Sc4TiSb5 (I4/mmm)

The starting structure is a calculated one from the Alexandria database (agm006086595).

Method
The geometry is from r2SCAN (our DFT code, 500 eV cutoff) under symmetry constraints. Single-point runs followed with the hybrid HSE06 (our DFT code). Values from PBEsol (our DFT code) and the machine-learned potential PET-OMat-S follow a separate relaxation.

Computing times, on virtual CPUs of a shared AMD EPYC server
Method | k-points | One run
r2SCAN (our DFT code) | 8×8×8 | 79 s on 1 CPU
r2SCAN (VASP) | 8×8×8 | not given
PBEsol (our DFT code) | 8×8×8 | 67 s on 1 CPU
r2SCAN+D3(BJ)-ATM+SOC (our DFT code) | 8×8×8 | 60 s on 4 CPUs
HSE06 (our DFT code) | 8×8×8 | 65 s on 16 CPUs
PET-OMat-S | n/a | under 1 s on 1 CPU
PBEsol+DMFT (w2dynamics) | 8×8×8 | not given
One run is the wall time to compute the 10-atom cell from scratch, at fixed geometry with those k-points, plus any analysis of its bands, orbitals and charges, which differs between methods. DMFT's k-points and times are for primitive cells, which can have fewer atoms, and one run covers its bands and all the iterations of its loop.

HSE06 tends to make a metal's bands too wide and its moments too large, so a GGA is often nearer to measurement. The density of states is a broadened average over interpolated bands, and can be 20% or more from the value at the Fermi level itself.

Structure
data_Sc4TiSb5
_symmetry_space_group_name_H-M 'I4/mmm'
_symmetry_Int_Tables_number 139
_cell_length_a 4.115
_cell_length_b 4.115
_cell_length_c 29.093
_cell_angle_alpha 90
_cell_angle_beta 90
_cell_angle_gamma 90
loop_
_atom_site_label
_atom_site_fract_x
_atom_site_fract_y
_atom_site_fract_z
Sc1 0 0 0.1985
Sc2 0 0 0.4005
Ti1 0 0 0
Sb1 0 0 0.5
Sb2 0 0 0.0968
Sb3 0 0 0.3

Stability
At 0 K, PBEsol finds no imaginary vibration at the zone centre.

Properties
Property | Method and value
Formation energy (eV/atom) | r2SCAN gives −0.976, PBEsol gives −0.851, PET-OMat-S gives −0.796
Volume per atom (Å³) | r2SCAN gives 24.63, PBEsol gives 23.69, PET-OMat-S gives 24.79
Bulk modulus (GPa) | PBEsol gives 76, PET-OMat-S gives 67
Density of states at E_F (states/eV per atom) | r2SCAN gives 0.37, HSE06 gives 0.27, PBEsol gives 0.39
Shear modulus (GPa) | PBEsol gives 39, PET-OMat-S gives 33
Debye temperature from elasticity (K) | PBEsol gives 296, PET-OMat-S gives 275

It has no band gap in r2SCAN, and the states at the Fermi level are mainly Ti d and Sc d. It has none in HSE06 either. Dynamical mean-field theory (PBEsol+DMFT in w2dynamics; U = 3.7 eV and J = 0.57 eV on Ti d; a static U of 2 eV on Sb p) describes the paramagnet at 600 K. Such results depend on U and J, and some true Mott insulators stay metals. The paramagnet is a Fermi liquid. It has a mass enhancement of 1.3 and no large unscreened d moment.